Relaxed structures: VMoSi3Ge

Biaxial strain was applied to VMoSi3Ge in the (100) plane. Positive strain is tensile. Indices refer to the conventional cell of the ordered crystal (Cm). The atoms and the rest of the lattice relaxed, so that the only stress is the imposed one.

VMoSi3Ge (Cm), relaxed in vdW-DF2 (VASP):
{"group": "Cm", "cell": {"a": 8.741, "b": 3.297, "c": 6.595, "beta": 111.96}, "sites": [["Ge", "2a", 0.1661, 0.5, 0.8405], ["Mo", "2a", 0.4973, 0.5, 0.4937], ["Si", "2a", 0.1611, 0.5, 0.3244], ["Si", "2a", 0.3375, 0, 0.6649], ["Si", "2a", 0.3395, 0, 0.1731], ["V", "2a", 0.4986, 0.5, 0.0035]]}

VMoSi3Ge (Cm), relaxed in r2SCAN+SOC (our DFT code):
{"group": "Cm", "cell": {"a": 8.494, "b": 3.2, "c": 6.391, "beta": 111.96}, "sites": [["Ge", "2a", 0.1671, 0.5, 0.8401], ["Mo", "2a", 0.4982, 0.5, 0.4956], ["Si", "2a", 0.1626, 0.5, 0.3255], ["Si", "2a", 0.336, 0, 0.6659], ["Si", "2a", 0.3371, 0, 0.1706], ["V", "2a", 0.499, 0.5, 0.0023]]}

VMoSi3Ge (Cm), relaxed in HSE06 (our DFT code):
{"group": "Cm", "cell": {"a": 8.476, "b": 3.183, "c": 6.369, "beta": 111.93}, "sites": [["Ge", "2a", 0.1665, 0.5, 0.8398], ["Mo", "2a", 0.4981, 0.5, 0.4957], ["Si", "2a", 0.1622, 0.5, 0.3252], ["Si", "2a", 0.3366, 0, 0.6668], ["Si", "2a", 0.3378, 0, 0.1704], ["V", "2a", 0.4988, 0.5, 0.0022]]}

VMoSi3Ge (Cm), relaxed in LDA (CP2K):
{"group": "Cm", "cell": {"a": 8.425, "b": 3.171, "c": 6.328, "beta": 111.91}, "sites": [["Ge", "2a", 0.1668, 0.5, 0.8407], ["Mo", "2a", 0.4983, 0.5, 0.4959], ["Si", "2a", 0.1626, 0.5, 0.3249], ["Si", "2a", 0.3362, 0, 0.6672], ["Si", "2a", 0.3371, 0, 0.1694], ["V", "2a", 0.499, 0.5, 0.0019]]}

VMoSi3Ge (Cm), +1.5% biaxial strain in the (100) plane, relaxed in r2SCAN (our DFT code):
{"group": "Cm", "cell": {"a": 8.47, "b": 3.248, "c": 6.487, "beta": 112.38}, "sites": [["Ge", "2a", 0.1672, 0.5, 0.8397], ["Mo", "2a", 0.4982, 0.5, 0.4954], ["Si", "2a", 0.1623, 0.5, 0.3258], ["Si", "2a", 0.3362, 0, 0.6651], ["Si", "2a", 0.3367, 0, 0.1713], ["V", "2a", 0.4994, 0.5, 0.0027]]}

VMoSi3Ge (Cm), +1.5% biaxial strain in the (100) plane, relaxed in PBEsol (our DFT code):
{"group": "Cm", "cell": {"a": 8.464, "b": 3.235, "c": 6.46, "beta": 112.29}, "sites": [["Ge", "2a", 0.1672, 0.5, 0.8396], ["Mo", "2a", 0.4982, 0.5, 0.4955], ["Si", "2a", 0.1626, 0.5, 0.3261], ["Si", "2a", 0.3361, 0, 0.6655], ["Si", "2a", 0.3366, 0, 0.1707], ["V", "2a", 0.4994, 0.5, 0.0026]]}

VMoSi3Ge (Cm), +1.5% biaxial strain in the (100) plane, relaxed in vdW-DF2 (VASP):
{"group": "Cm", "cell": {"a": 8.719, "b": 3.347, "c": 6.694, "beta": 112.36}, "sites": [["Ge", "2a", 0.1661, 0.5, 0.8401], ["Mo", "2a", 0.4973, 0.5, 0.4933], ["Si", "2a", 0.1606, 0.5, 0.3246], ["Si", "2a", 0.3376, 0, 0.6639], ["Si", "2a", 0.3393, 0, 0.1739], ["V", "2a", 0.4991, 0.5, 0.0042]]}

VMoSi3Ge (Cm), +1.5% biaxial strain in the (100) plane, relaxed in r2SCAN+SOC (our DFT code):
{"group": "Cm", "cell": {"a": 8.47, "b": 3.248, "c": 6.487, "beta": 112.38}, "sites": [["Ge", "2a", 0.1672, 0.5, 0.8397], ["Mo", "2a", 0.4982, 0.5, 0.4954], ["Si", "2a", 0.1623, 0.5, 0.3258], ["Si", "2a", 0.3362, 0, 0.6652], ["Si", "2a", 0.3367, 0, 0.1712], ["V", "2a", 0.4994, 0.5, 0.0028]]}

VMoSi3Ge (Cm), +1.5% biaxial strain in the (100) plane, relaxed in LDA (CP2K):
{"group": "Cm", "cell": {"a": 8.398, "b": 3.218, "c": 6.424, "beta": 112.34}, "sites": [["Ge", "2a", 0.167, 0.5, 0.8403], ["Mo", "2a", 0.4983, 0.5, 0.4957], ["Si", "2a", 0.1623, 0.5, 0.3253], ["Si", "2a", 0.3364, 0, 0.6664], ["Si", "2a", 0.3366, 0, 0.17], ["V", "2a", 0.4994, 0.5, 0.0023]]}

VMoSi3Ge (Cm), +3% biaxial strain in the (100) plane, relaxed in r2SCAN (our DFT code):
{"group": "Cm", "cell": {"a": 8.452, "b": 3.296, "c": 6.583, "beta": 112.77}, "sites": [["Ge", "2a", 0.1673, 0.5, 0.8394], ["Mo", "2a", 0.4982, 0.5, 0.4951], ["Si", "2a", 0.1619, 0.5, 0.3261], ["Si", "2a", 0.3364, 0, 0.6642], ["Si", "2a", 0.3364, 0, 0.172], ["V", "2a", 0.4998, 0.5, 0.0032]]}

VMoSi3Ge (Cm), +3% biaxial strain in the (100) plane, relaxed in PBEsol (our DFT code):
{"group": "Cm", "cell": {"a": 8.444, "b": 3.283, "c": 6.556, "beta": 112.69}, "sites": [["Ge", "2a", 0.1674, 0.5, 0.8392], ["Mo", "2a", 0.4983, 0.5, 0.4952], ["Si", "2a", 0.1623, 0.5, 0.3264], ["Si", "2a", 0.3361, 0, 0.1714], ["Si", "2a", 0.3362, 0, 0.6646], ["V", "2a", 0.4998, 0.5, 0.0031]]}

VMoSi3Ge (Cm), +3% biaxial strain in the (100) plane, relaxed in vdW-DF2 (VASP):
{"group": "Cm", "cell": {"a": 8.702, "b": 3.396, "c": 6.793, "beta": 112.73}, "sites": [["Ge", "2a", 0.166, 0.5, 0.8397], ["Mo", "2a", 0.4973, 0.5, 0.4928], ["Si", "2a", 0.1601, 0.5, 0.3248], ["Si", "2a", 0.3378, 0, 0.6626], ["Si", "2a", 0.3391, 0, 0.1749], ["V", "2a", 0.4997, 0.5, 0.0051]]}

VMoSi3Ge (Cm), +3% biaxial strain in the (100) plane, relaxed in r2SCAN+SOC (our DFT code):
{"group": "Cm", "cell": {"a": 8.452, "b": 3.296, "c": 6.583, "beta": 112.77}, "sites": [["Ge", "2a", 0.1673, 0.5, 0.8394], ["Mo", "2a", 0.4982, 0.5, 0.4951], ["Si", "2a", 0.1619, 0.5, 0.3261], ["Si", "2a", 0.3364, 0, 0.6642], ["Si", "2a", 0.3364, 0, 0.172], ["V", "2a", 0.4998, 0.5, 0.0032]]}

VMoSi3Ge (Cm), +3% biaxial strain in the (100) plane, relaxed in LDA (CP2K):
{"group": "Cm", "cell": {"a": 8.378, "b": 3.266, "c": 6.519, "beta": 112.74}, "sites": [["Ge", "2a", 0.1673, 0.5, 0.84], ["Mo", "2a", 0.4983, 0.5, 0.4954], ["Si", "2a", 0.162, 0.5, 0.3256], ["Si", "2a", 0.3362, 0, 0.1708], ["Si", "2a", 0.3366, 0, 0.6654], ["V", "2a", 0.4997, 0.5, 0.0028]]}

VMoSi3Ge (Cm), +4.5% biaxial strain in the (100) plane, relaxed in r2SCAN (our DFT code):
{"group": "Cm", "cell": {"a": 8.438, "b": 3.344, "c": 6.679, "beta": 113.16}, "sites": [["Ge", "2a", 0.1674, 0.5, 0.839], ["Mo", "2a", 0.4982, 0.5, 0.4948], ["Si", "2a", 0.1616, 0.5, 0.3264], ["Si", "2a", 0.3361, 0, 0.173], ["Si", "2a", 0.3365, 0, 0.6631], ["V", "2a", 0.0002, 0, 0.0038]]}

VMoSi3Ge (Cm), +4.5% biaxial strain in the (100) plane, relaxed in PBEsol (our DFT code):
{"group": "Cm", "cell": {"a": 8.428, "b": 3.331, "c": 6.651, "beta": 113.08}, "sites": [["Ge", "2a", 0.1675, 0.5, 0.8389], ["Mo", "2a", 0.4983, 0.5, 0.4949], ["Si", "2a", 0.162, 0.5, 0.3268], ["Si", "2a", 0.3358, 0, 0.1723], ["Si", "2a", 0.3363, 0, 0.6635], ["V", "2a", 0.0001, 0, 0.0036]]}

VMoSi3Ge (Cm), +4.5% biaxial strain in the (100) plane, relaxed in vdW-DF2 (VASP):
{"group": "Cm", "cell": {"a": 8.689, "b": 3.446, "c": 6.892, "beta": 113.1}, "sites": [["Ge", "2a", 0.1658, 0.5, 0.8394], ["Mo", "2a", 0.4974, 0.5, 0.4923], ["Si", "2a", 0.1597, 0.5, 0.325], ["Si", "2a", 0.3378, 0, 0.6611], ["Si", "2a", 0.339, 0, 0.176], ["V", "2a", 0.0003, 0, 0.0062]]}

VMoSi3Ge (Cm), +4.5% biaxial strain in the (100) plane, relaxed in r2SCAN+SOC (our DFT code):
{"group": "Cm", "cell": {"a": 8.438, "b": 3.344, "c": 6.679, "beta": 113.16}, "sites": [["Ge", "2a", 0.1674, 0.5, 0.839], ["Mo", "2a", 0.4983, 0.5, 0.4948], ["Si", "2a", 0.1616, 0.5, 0.3264], ["Si", "2a", 0.3361, 0, 0.1729], ["Si", "2a", 0.3365, 0, 0.6631], ["V", "2a", 0.0002, 0, 0.0038]]}

VMoSi3Ge (Cm), +4.5% biaxial strain in the (100) plane, relaxed in HSE06 (our DFT code):
{"group": "Cm", "cell": {"a": 8.416, "b": 3.326, "c": 6.656, "beta": 113.15}, "sites": [["Ge", "2a", 0.1671, 0.5, 0.8384], ["Mo", "2a", 0.4982, 0.5, 0.4951], ["Si", "2a", 0.1611, 0.5, 0.3258], ["Si", "2a", 0.3364, 0, 0.1728], ["Si", "2a", 0.3371, 0, 0.6644], ["V", "2a", 0.0001, 0, 0.0035]]}

VMoSi3Ge (Cm), +4.5% biaxial strain in the (100) plane, relaxed in LDA (CP2K):
{"group": "Cm", "cell": {"a": 8.363, "b": 3.313, "c": 6.613, "beta": 113.13}, "sites": [["Ge", "2a", 0.1675, 0.5, 0.8397], ["Mo", "2a", 0.4983, 0.5, 0.4951], ["Si", "2a", 0.1616, 0.5, 0.3259], ["Si", "2a", 0.3358, 0, 0.1717], ["Si", "2a", 0.3367, 0, 0.6644], ["V", "2a", 0.0001, 0, 0.0032]]}

VMoSi3Ge (Cm), +4.5% biaxial strain in the (100) plane, other dimensions held, relaxed in r2SCAN (our DFT code):
{"group": "Cm", "cell": {"a": 8.549, "b": 3.344, "c": 6.679, "beta": 112.85}, "sites": [["Ge", "2a", 0.1669, 0.5, 0.8388], ["Mo", "2a", 0.498, 0.5, 0.4946], ["Si", "2a", 0.1614, 0.5, 0.3264], ["Si", "2a", 0.3367, 0, 0.6632], ["Si", "2a", 0.3371, 0, 0.1734], ["V", "2a", 0.4999, 0.5, 0.0036]]}

VMoSi3Ge (Cm), +4.5% biaxial strain in the (100) plane, other dimensions held, relaxed in PBEsol (our DFT code):
{"group": "Cm", "cell": {"a": 8.545, "b": 3.331, "c": 6.651, "beta": 112.76}, "sites": [["Ge", "2a", 0.1671, 0.5, 0.8387], ["Mo", "2a", 0.4981, 0.5, 0.4948], ["Si", "2a", 0.1618, 0.5, 0.3268], ["Si", "2a", 0.3365, 0, 0.6636], ["Si", "2a", 0.3367, 0, 0.1727], ["V", "2a", 0.4998, 0.5, 0.0035]]}

VMoSi3Ge (Cm), +4.5% biaxial strain in the (100) plane, other dimensions held, relaxed in vdW-DF2 (VASP):
{"group": "Cm", "cell": {"a": 8.797, "b": 3.446, "c": 6.892, "beta": 112.85}, "sites": [["Ge", "2a", 0.1652, 0.5, 0.8393], ["Mo", "2a", 0.497, 0.5, 0.4921], ["Si", "2a", 0.1594, 0.5, 0.325], ["Si", "2a", 0.3382, 0, 0.6613], ["Si", "2a", 0.3402, 0, 0.1765], ["V", "2a", 0.4999, 0.5, 0.0059]]}

VMoSi3Ge (Cm), +4.5% biaxial strain in the (100) plane, other dimensions held, relaxed in r2SCAN+SOC (our DFT code):
{"group": "Cm", "cell": {"a": 8.548, "b": 3.344, "c": 6.679, "beta": 112.85}, "sites": [["Ge", "2a", 0.1669, 0.5, 0.8388], ["Mo", "2a", 0.498, 0.5, 0.4947], ["Si", "2a", 0.1614, 0.5, 0.3264], ["Si", "2a", 0.3367, 0, 0.6632], ["Si", "2a", 0.3371, 0, 0.1734], ["V", "2a", 0.4999, 0.5, 0.0036]]}

VMoSi3Ge (Cm), +4.5% biaxial strain in the (100) plane, other dimensions held, relaxed in LDA (CP2K):
{"group": "Cm", "cell": {"a": 8.478, "b": 3.313, "c": 6.613, "beta": 112.81}, "sites": [["Ge", "2a", 0.1669, 0.5, 0.8395], ["Mo", "2a", 0.4981, 0.5, 0.495], ["Si", "2a", 0.1615, 0.5, 0.3259], ["Si", "2a", 0.3368, 0, 0.1721], ["Si", "2a", 0.3369, 0, 0.6644], ["V", "2a", 0.4998, 0.5, 0.0031]]}
